Relaxed structures from a DFT study of interstitial Zn in Ga2O3 (C2/m)

They can include metastable forms and reference structures, such as a clean host or a free molecule. Learned potentials proposed many of the starting structures, and made any amorphous part.

A periodic cell (Ga32O48Zn, charge +1, net moment 1 μB), relaxed in DD-RSH-CAM:
81
Lattice="7.5168 1.5199 -5.6385 -6.1282 7.5993 -0.0024 4.7396 7.5993 5.6432" pbc="T T T"
O 3.421 6.099 -5.265
Ga 5.224 2.97 -4.62
Ga 5.225 6.141 -4.609
O 7.097 2.905 -4.323
O 1.096 7.562 -4.283
Ga 7.756 4.546 -4.214
Ga 2.081 6.058 -3.959
Ga 2.077 9.078 -4
O 4.934 1.462 -3.456
O 5.06 4.552 -3.482
O 4.954 7.661 -3.441
O 2.28 12.133 -2.333
O 2.532 6.052 -2.185
O 8.655 7.544 -2.229
O 2.492 9.121 -2.221
O 2.502 3.051 -2.149
Ga 5.444 4.556 -1.711
Ga -0.72 6.067 -1.695
Ga 5.425 7.596 -1.68
Ga -0.685 9.069 -1.722
Ga 5.578 10.619 -1.584
O 0.25 4.552 -1.388
O 6.391 6.075 -1.379
O 0.291 7.566 -1.385
O 6.465 9.071 -1.369
O 0.24 10.61 -1.346
O 6.507 12.168 -1.335
Ga 2.207 7.581 -1.064
Ga 8.356 9.068 -1.054
Ga 2.148 1.536 -1.019
Ga 2.145 4.56 -1.01
Ga 8.279 6.092 -1.028
Ga 2.152 10.591 -1.031
O 4.122 4.527 -0.366
O -2.056 6.14 -0.381
O 4.102 7.582 -0.375
O 10.197 9.062 -0.384
O -2.007 9.151 -0.371
O 4.106 10.653 -0.443
O 4.11 13.639 -0.432
O 2.089 9.083 0.331
O 2.076 12.164 0.287
O 1.862 3.048 0.437
O 2.068 6.033 0.383
O 8.172 7.563 0.35
O -4.069 7.67 0.384
O 8.157 10.626 0.381
Ga -1.734 10.639 0.79
Ga 3.974 6.097 1.028
Ga -2.167 7.61 1.023
Ga 3.964 9.102 1.01
Ga 3.968 12.145 0.979
Ga 3.929 15.164 1.023
O -0.417 4.671 1.309
O 5.886 6.072 1.38
O -0.255 7.633 1.369
O 5.854 9.126 1.358
O -0.032 10.649 1.395
O 5.852 12.14 1.369
Ga 0.69 6.089 1.641
Ga 6.84 7.617 1.666
Ga 0.837 9.07 1.698
Ga 6.832 10.634 1.701
Ga 0.848 12.226 1.688
O 3.585 10.63 2.134
O 3.782 4.503 2.222
O 3.624 7.587 2.186
O -2.354 9.213 2.212
O 3.595 13.644 2.161
Zn -3.616 10.667 2.399
O 1.137 15.25 3.445
O 1.187 9.088 3.475
O 1.189 12.196 3.47
Ga 4.002 10.646 3.912
Ga 4.03 7.62 3.971
Ga -1.937 12.2 4.064
O 4.99 9.143 4.26
O -1.05 13.746 4.292
Ga 0.872 10.643 4.602
Ga 0.843 13.734 4.585
O 2.709 10.64 5.265
